Crystal record: NiCrO4 (Pnma)

This crystal was modelled from CoCrO4 (Pnma) by replacing Co by Ni.

How was it computed?
We optimised the atoms and lattice with plane-wave PBEsol in VASP, keeping the symmetry. For comparison we relaxed it with local-orbital PBEsol+U (SIESTA; U = 3.5 eV on Co 3d, U = 4 eV on Cr 3d, U = 5.5 eV on Ni 3d) and the machine-learned potential SevenNet-0.

Computing times, on virtual CPUs of a shared server
Method | k-points | One run
PBEsol (VASP) | 2×4×5 | not given
PBEsol+U (SIESTA) | 2×4×5 | 2.2 min on 12 CPUs
r2SCAN (VASP) | 2×4×5 | not given
SevenNet-0 | n/a | under 1 s on 1 CPU
One run is the wall time to compute the 24-atom cell from scratch, at fixed geometry with those k-points, plus any analysis of its bands, orbitals and charges, which differs between methods.

The spins were started parallel, and another order may lie lower.

Where are the atoms?
data_NiCrO4
_symmetry_space_group_name_H-M 'Pnma'
_symmetry_Int_Tables_number 62
_cell_length_a 9.947
_cell_length_b 5.74
_cell_length_c 4.711
_cell_angle_alpha 90
_cell_angle_beta 90
_cell_angle_gamma 90
loop_
_atom_site_label
_atom_site_fract_x
_atom_site_fract_y
_atom_site_fract_z
O1 0.163 0.5144 0.2723
O2 0.0779 0.25 0.8135
O3 0.3891 0.25 0.291
Cr1 0.0853 0.75 0.1321
Ni1 0.2367 0.25 0.0476

What does the calculation predict?
Property | Method and value
Band gap (eV) | PBEsol gives 0.10, PBEsol+U gives 2.04
Formation energy (eV/atom) | PBEsol gives −1.408
Spin moment per atom (μB) | PBEsol gives 0.33, PBEsol+U gives 0.33
Volume per atom (Å³) | PBEsol gives 11.21, PBEsol+U gives 11.55, SevenNet-0 gives 12.73

The PBEsol gap is so narrow that the bands may be crossed or inverted. In Quantum ESPRESSO, PBEsol converged to another spin state.

What has been measured?
A sample of this composition has been made, with a cell that fits Cmcm (Pernet et al., 1969).

What is known of its stability?
At 0 K, SevenNet-0 finds no imaginary vibration in a supercell of 48 atoms.